Relaxed structures: Mn2NiAuSb2

Films of Mn2NiAuSb2 with (11-20) faces were cut to different thicknesses. Each has the bulk's composition, and bare surfaces. Indices refer to the conventional cell of the ordered crystal (R3m). The in-plane lattice was held at the bulk's, and all atoms relaxed.

Mn2NiAuSb2 (R3m), spin-polarized, relaxed in PBEsol:
{"group": "R3m", "cell": {"a": 4.281, "c": 21.332}, "sites": [["Au", "3a", 0, 0, 0.3766], ["Mn", "3a", 0, 0, 0.2452], ["Mn", "3a", 0, 0, 0.7575], ["Ni", "3a", 0, 0, 0.8735], ["Sb", "3a", 0, 0, 0.5064], ["Sb", "3a", 0, 0, 0.9907]]}

The (11-20) surface of Mn2NiAuSb2 (R3m), 4.3 Å film, spin-polarized, relaxed in PBEsol:
12
Lattice="7.5281 0 0 -2.4345 7.004 0 0 0 15.1405" pbc="T T F"
Sb 6.128 3.438 6.31
Sb 3.829 0.104 6.383
Au -1.279 6.181 6.518
Ni 3.775 2.645 6.747
Mn 3.813 5.141 6.678
Mn 1.504 1.751 6.81
Mn 0.287 5.253 8.33
Ni 2.558 6.147 8.394
Mn 5.03 1.639 8.463
Au -0.061 2.679 8.623
Sb 2.612 3.606 8.758
Sb 4.911 6.94 8.831

The (11-20) surface of Mn2NiAuSb2 (R3m), 6.4 Å film, spin-polarized, relaxed in PBEsol:
18
Lattice="7.5281 0 0 -2.4345 7.004 0 0 0 17.2811" pbc="T T F"
Sb 6.078 3.313 6.191
Au -1.126 6.005 6.434
Sb 3.919 0.077 6.476
Ni 3.726 2.615 6.73
Mn 3.898 5.149 6.731
Mn 1.447 1.631 6.902
Sb 7.383 0.069 8.641
Mn 4.9 1.749 8.641
Au -0.21 2.959 8.641
Sb 2.503 3.635 8.641
Mn 0.246 5.606 8.641
Ni 2.611 6.184 8.641
Mn 1.447 1.631 10.379
Ni 3.726 2.615 10.551
Mn 3.898 5.149 10.55
Sb 3.919 0.077 10.805
Au -1.126 6.005 10.848
Sb 6.078 3.313 11.09

The (11-20) surface of Mn2NiAuSb2 (R3m), 8.6 Å film, spin-polarized, relaxed in PBEsol:
24
Lattice="7.5281 0 0 -2.4345 7.004 0 0 0 19.4216" pbc="T T F"
Sb 6.128 3.308 6.173
Sb 3.924 0.027 6.464
Au -1.117 5.98 6.523
Mn 3.834 5.133 6.678
Mn 1.504 1.65 6.758
Ni 3.785 2.583 6.75
Sb 7.32 0.048 8.576
Au -0.083 2.816 8.58
Mn 4.924 1.75 8.664
Sb 2.6 3.606 8.666
Mn 0.18 5.458 8.716
Ni 2.543 6.163 8.673
Mn 1.397 1.956 10.706
Ni 3.76 2.661 10.749
Sb 3.817 0.104 10.756
Sb 6.103 3.55 10.846
Mn 3.707 5.252 10.757
Au -1.3 6.318 10.842
Mn 5.052 1.631 12.743
Mn 0.287 5.152 12.664
Ni 2.568 6.085 12.671
Au 0.1 2.478 12.899
Sb 2.706 3.529 12.957
Sb 4.911 6.81 13.249
